Relaxed structures: Ta2NbCN2

In Ta2NbCN2, every Ta atom was replaced by V, Zr, Mo or W. Each began in the structure of Ta2NbCN2, and the atoms and the lattice relaxed within its symmetry.

Mo2NbCN2 (Pm), held on the lattice of Ta2NbCN2, relaxed in PBEsol (Quantum ESPRESSO):
{"group": "Pm", "cell": {"a": 5.17, "b": 2.909, "c": 5.253, "beta": 119.42}, "sites": [["C", "1a", 0.3872, 0, 0.0074], ["Mo", "1a", 0.9947, 0, 0.0008], ["Mo", "1b", 0.6647, 0.5, 0.3293], ["N", "1a", 0.6217, 0, 0.6154], ["N", "1a", 0.9979, 0, 0.3804], ["Nb", "1b", 0.3339, 0.5, 0.6667]]}
